Crystal record: In5As4Sb (Imm2)

This crystal was derived from Ga5As4Sb (Imm2; itself made from GaAs by substitution) by replacing Ga by In.

How was it computed?
r2SCAN: meta-GGA DFT (our DFT code), gave the structure
PBEsol: plane-wave DFT (our DFT code), relaxed for itself

Computing times, on virtual CPUs of a shared AMD EPYC server
Method | k-points | One run
r2SCAN (our DFT code) | 6×6×6 | 3.4 min on 1 CPU
PBEsol (our DFT code) | 6×6×6 | 2.1 min on 1 CPU
r2SCAN+D3(BJ)-ATM (our DFT code) | 6×6×6 | 96 s on 1 CPU
v2-sregTM (VASP) | 6×6×6 | not given
MN15 (VASP) | 3×3×3 | not given
One run is the wall time to compute the 10-atom cell from scratch, at fixed geometry with those k-points, plus any analysis of its bands, orbitals and charges, which differs between methods.

For the thermal conductivity, force constants were fitted to randomly displaced supercells, with k-meshes of their own, for the phonons' Boltzmann equation with three-phonon, four-phonon and isotope scattering. The crystal is perfect, ordered and at its 0 K volume, and conduction and scattering by electrons are left out. With r2SCAN or PBEsol, half of about 90 measured crystals came within a fifth and nine in ten within a factor of 2, not counting the softest and most anharmonic, for which no value is given. Where a gap was too narrow for Born charges, long-range dipole forces are left out, which in tests changed a value by up to about 10%. A random alloy can conduct several times less than an ordered one, and tens of times less if its masses differ widely. A learned potential lacks long-range dipole forces, and is typically 10 to 25% from DFT.

Where are the atoms?
data_In5As4Sb
_symmetry_space_group_name_H-M 'Imm2'
_symmetry_Int_Tables_number 44
_cell_length_a 4.386
_cell_length_b 21.927
_cell_length_c 6.19
_cell_angle_alpha 90
_cell_angle_beta 90
_cell_angle_gamma 90
loop_
_atom_site_label
_atom_site_fract_x
_atom_site_fract_y
_atom_site_fract_z
In1 0 0.3936 0.9939
In2 0 0 0.0268
In3 0 0.1996 0.993
As1 0 0.103 0.2511
As2 0 0.297 0.2491
Sb1 0 0.5 0.2491

What is known of its stability?
At 0 K, r2SCAN finds no imaginary vibration at the zone centre.

What does the calculation predict?
Formation energy (eV/atom): r2SCAN gives −0.351, PBEsol gives −0.161
Volume per atom (Å³): r2SCAN gives 29.76, PBEsol gives 29.40
Mean lattice thermal conductivity at 300 K (W/(m K)): r2SCAN gives 13.4, PBEsol gives 11.1
Bulk modulus (GPa): PBEsol gives 52

It has no band gap in r2SCAN. MN15 typically makes a semiconductor's gap 1.1 eV too wide. The hybrid MN15 in the program VASP disagrees on the band gap, giving 0.79 eV.

What has been measured?
The measured band gap is 0.22 eV at 5 K (Jiang et al., 2023; on samples of about this composition whose sites are disordered), while r2SCAN gives 0.00 eV.